Crystal record: Ta4SnC2Se (P-6m2)

This crystal was derived from V4SnC2Se (P-6m2) by replacing V by Ta.

Method
We optimised the atoms and lattice with plane-wave r2SCAN in VASP, keeping the symmetry. We then ran RPA@r2SCAN (VASP) on the result. For comparison we relaxed it with PBEsol (VASP) and the machine-learned potential SevenNet-0.

Computing times, on virtual CPUs of a shared Intel Xeon server
Method | k-points | One run
r2SCAN (VASP) | 15×15×3 | not given
r2SCAN (GPAW) | 15×15×3 | 2.2 min on 8 CPUs
PBEsol (VASP) | 15×15×3 | not given
LAK (VASP) | 15×15×3 | not given
rMS-RPBEl (VASP) | 15×15×3 | not given
HSEsol (VASP) | 8×8×2 | not given
HSE06 (VASP) | 8×8×2 | not given
RPA@r2SCAN (VASP) | n/a | not given
SevenNet-0 | n/a | under 1 s on 1 CPU
One run is the wall time to compute the 8-atom cell from scratch, at fixed geometry with those k-points, plus any analysis of its bands, orbitals and charges, which differs between methods. The RPA's time for a cell covers about twenty starts of its program, on the primitive cell and several k-meshes, which count as one run.

The formation energy's elemental references include diamond-cubic C. The RPA's numerical error is about 5 meV per atom in a crystal with a clear gap and 15 in one without, or at times three times that, so it doesn't resolve smaller differences. The density of states is a broadened average over interpolated bands, and can be 20% or more from the value at the Fermi level itself.

Structure
The crystal is hexagonal (P-6m2). Its primitive cell in POSCAR format:
Ta4SnC2Se
1.0
3.3445 0 0
-1.6722 2.8964 0
0 0 12.6382
C Ta Se Sn
2 4 1 1
Direct
0.6667 0.3333 0.2634
0.6667 0.3333 0.7366
0 0 0.3464
0 0 0.6536
0.3333 0.6667 0.1791
0.3333 0.6667 0.8209
0.3333 0.6667 0.5
0 0 0

Stability
At 0 K, SevenNet-0 finds no imaginary vibration in a supercell of 32 atoms.

Properties
Property | Method and value
Formation energy (eV/atom) | r2SCAN gives −0.517, PBEsol gives −0.531, RPA@r2SCAN gives −0.559, SevenNet-0 gives −0.565
Volume per atom (Å³) | r2SCAN gives 15.30, PBEsol gives 14.87, SevenNet-0 gives 15.31
Bulk modulus (GPa) | SevenNet-0 gives 168
Density of states at E_F (states/eV per atom) | r2SCAN gives 0.35, PBEsol gives 0.36

It has no band gap in r2SCAN, and the states at the Fermi level are mainly Ta d.